Magnetic moments of SrCo7O9 (P4/mmm)

The starting structure is that of BaNb7O9 (P4/mmm), with Nb replaced by Co, and Ba replaced by Sr.

Method
VASP relaxed the atoms and the lattice in PBE+U, with PBE PAW potentials (O, Co, Sr_sv), a 520 eV cutoff, Gaussian smearing of 0.05 eV, U = 3.32 eV on Co d and 6×6×2 k-points along the computed cell's own vectors. r2SCAN was run once at that geometry, with no U, from the same starting spins. The spins are collinear and spin–orbit coupling is left out, so no moment has an orbital part. An atom's moment is the part within a sphere round it, so the atoms' moments needn't add up to the cell's. In a test, such moments on V to Ni lay typically 0.2 to 0.4 μB from measured ordered moments. In a test, a search of spin orders like the one below ended with antiparallel spins for three in four known antiferromagnets, and with parallel ones for seven in eight ferromagnets.

Computing times, on virtual CPUs of a shared Intel Xeon server
Method | k-points | Work | Runs | Total CPU time
PBE+U (VASP) | 6×6×2 | 1 cell of 17 atoms, relaxed | 16 | 16 h
r2SCAN (VASP) | 6×6×2 | 1 cell of 17 atoms, fixed geometry | 1 | 4.7 h
A total includes any relaxation, mostly from another method's geometry, and further runs for band edges, spin states, other properties or references, whose cells and meshes can differ.

In a metal, r2SCAN tends to overstate moments. The PBE+U formation energy is against the pure elements, each relaxed by the same method but with no U on Co. It includes the fitted corrections of Wang et al. (2021) that the Materials Project uses: −0.687 eV for each O and −1.638 eV for each Co. In a test on known compounds, such values lay typically 0.05 eV per atom from measured enthalpies, and over 0.18 in one case of ten. It doesn't show whether the crystal is stable against other compounds.

Results
Net spin moment of the 17-atom cell: PBE+U gives 15.00 μB, r2SCAN gives 16.60 μB
Formation energy: PBE+U gives −1.203 eV/atom
Volume: PBE+U gives 10.59 Å³ per atom

In PBE+U the state given has parallel spins, and no gap or one of under 0.1 eV. Its spins started with sizes of 4 μB on Co. The crystal was first relaxed from a start with parallel spins, and two other patterns of signs were then tried at that geometry. The first state is the one given. The nearest other had antiparallel spins that don't cancel, with a net moment of 2.87 μB for this cell, and lay 122 meV per atom of Co above it. An order that wasn't tried may lie lower. The relaxation kept the symmetry of the atoms and their starting spins. Any distortions of under 0.02 Å were then averaged out. r2SCAN reached another spin state than PBE+U did.

Structure
The crystal is tetragonal (P4/mmm). Its 17-atom cell in extended XYZ format, in Å:
17
Lattice="3.905 0 0 0 3.905 0 0 0 11.8011" pbc="T T T"
O 0 1.952 5.901
O 1.952 0 5.901
O 0 0 3.967
O 0 0 7.834
O 0 1.952 2.068
O 1.952 0 2.068
O 0 1.952 9.733
O 1.952 0 9.733
O 1.952 1.952 0
Co 1.952 1.952 5.901
Co 1.952 0 3.948
Co 0 1.952 3.948
Co 1.952 0 7.853
Co 0 1.952 7.853
Co 1.952 1.952 1.929
Co 1.952 1.952 9.872
Sr 0 0 0

Spin moments in μB, in the same order of atoms:
PBE+U: 0.08 0.08 0.04 0.04 0.03 0.03 0.03 0.03 −0.18 2.29 2.10 2.10 2.10 2.10 2.12 2.12 0.01
r2SCAN: 0.17 0.17 0.14 0.14 0.19 0.19 0.19 0.19 0.21 2.22 2.01 2.01 2.01 2.01 2.38 2.38 0.00